Monoclinic Na2TlInCl4 from first principles

Na2TlInCl4 was built from Na2TlInBr4 (P2/m) by replacing Br by Cl.

Method
The geometry is from r2SCAN (our DFT code, 500 eV cutoff) under symmetry constraints. Single-point runs followed with the hybrid HSE06 (our DFT code). Values from PBEsol (our DFT code) follow a separate relaxation.

Computing times, on virtual CPUs of a shared AMD EPYC server
Method | k-points | One run
r2SCAN (our DFT code) | 4×6×4 | 49 s on 1 CPU
PBEsol (our DFT code) | 4×6×4 | 32 s on 1 CPU
r2SCAN+rVV10 (VASP) | 4×6×4 | not given
mTASK (VASP) | 4×6×4 | not given
revM06 (VASP) | 2×3×2 | not given
HSE06 (our DFT code) | 2×3×2 | 32 s on 1 CPU
HSE06+BSE (VASP) | 4×7×4 | not given
One run is the wall time to compute the 8-atom cell from scratch, at fixed geometry with those k-points, plus any analysis of its bands, orbitals and charges, which differs between methods. The time of a method with +BSE in its name includes its semilocal bands and screening, but not the run whose gap it borrows.

Spin-orbit coupling is left out of the properties listed below, though the crystal holds Tl.

Structure
data_Na2TlInCl4
_symmetry_space_group_name_H-M 'P2/m'
_symmetry_Int_Tables_number 10
_cell_length_a 7.157
_cell_length_b 4.132
_cell_length_c 7.684
_cell_angle_alpha 90
_cell_angle_beta 108.07
_cell_angle_gamma 90
loop_
_atom_site_label
_atom_site_fract_x
_atom_site_fract_y
_atom_site_fract_z
Na1 0 0 0
Na2 0.5 0.5 0
Cl1 0.7356 0 0.2113
Cl2 0.2384 0.5 0.2112
In1 0.5 0 0.5
Tl1 0 0.5 0.5

Stability
At 0 K, r2SCAN finds a vibration that is very soft or unstable, though PBEsol finds no imaginary vibration at the zone centre.

Properties
Property | r2SCAN | HSE06 | PBEsol
Band gap (eV) | 2.84 | 3.34 | 2.51
Formation energy (eV/atom) | −1.551 | n/a | −1.344
Volume per atom (Å³) | 27.00 | n/a | 26.39
Mean static permittivity | n/a | n/a | 15.0
Bulk modulus (GPa) | n/a | n/a | 23
Mean electronic permittivity | 3.47 | n/a | 3.73

In r2SCAN the gap is indirect; the valence edge is mainly Cl p and In s; the conduction edge is mainly In p. revM06 typically makes a semiconductor's gap 1.3 eV too wide. The hybrid revM06 in the program VASP disagrees on the band gap, giving 4.66 eV. mTASK in the program VASP disagrees on the band gap, giving 4.30 eV. Excitons were added by the Bethe-Salpeter equation (HSE06+BSE, in VASP), on r2SCAN bands moved rigidly to the gap of HSE06. In tests, such excitons' binding energies lay 10 to 90% above those of published calculations. The ions are held still. In a polar crystal their screening weakens the real binding, at times severalfold if it is well under 1 eV. The equation's k-mesh and limited bands can put its refractive index 5% off, or 10% near the absorption edge. HSE06's gap is often 1 to 3 eV too narrow in a wide-gap crystal, and about 1 eV in a thin film, which puts the excitons too low by as much, and an index up to 15% too high. In HSE06+BSE, the lowest direct exciton's binding energy is 0.95 eV, the lowest bright exciton's energy is 2.86 eV and the mean refractive index at 589 nm is 2.24. The binding energy counts from the smallest direct gap, and that exciton is bright.